Relaxed structures: PbCaTi2O6

The amount of F in PbCaTi2O6 was varied, by putting it in place of one O atom (site 2 of 4) in cells of 20 and 10 atoms. In each cell the atoms and the lattice relaxed.

F substituting for O (site 2 of 4) in PbCaTi2O6 (Pmm2), 8.33% F, relaxed in PBEsol (GPAW) (doubtful):
20
Lattice="-3.8975 0.0071 -3.8688 3.8975 0.0071 -3.8688 0 -7.8141 0.0145" pbc="T T T"
Ti 0.011 -5.792 -7.453
O -0.268 -3.883 -7.454
Ti -0.113 -1.961 -7.472
O 0.211 -0.006 -7.459
Ca -1.949 -3.935 -5.616
Pb -1.949 -7.781 -5.459
Pb 1.949 -7.631 -5.523
O 0.304 -5.762 -5.531
O -0.346 -2.04 -5.504
Ca 1.949 -3.998 -5.396
O -1.949 -5.573 -3.88
O 1.949 -1.826 -3.918
Ti -0.011 -5.799 -3.584
O 0.268 -3.89 -3.585
Ti 0.113 -1.968 -3.603
O -0.211 -0.013 -3.59
O 1.949 -5.971 -3.333
F -1.949 -2.322 -3.217
O -0.304 -5.769 -1.662
O 0.346 -2.047 -1.635

F substituting for O (site 2 of 4) in PbCaTi2O6 (Pmm2), 16.7% F, spin-polarized, relaxed in PBEsol (GPAW) (doubtful):
10
Lattice="-3.9908 -0.0316 0.0001 0.0001 -0.0002 -3.9042 -0.0622 -7.8633 0.0001" pbc="T T T"
O -3.944 -7.893 -3.614
O -2.074 -5.788 -3.614
Ti -0.166 -5.837 -3.614
O -3.947 -3.935 -3.614
F -1.899 -2.08 -3.614
Ti -3.916 -2.028 -3.614
Pb -2.411 -7.733 -1.661
O -0.054 -5.831 -1.662
Ca -2.4 -4.151 -1.661
O -3.739 -2.047 -1.662
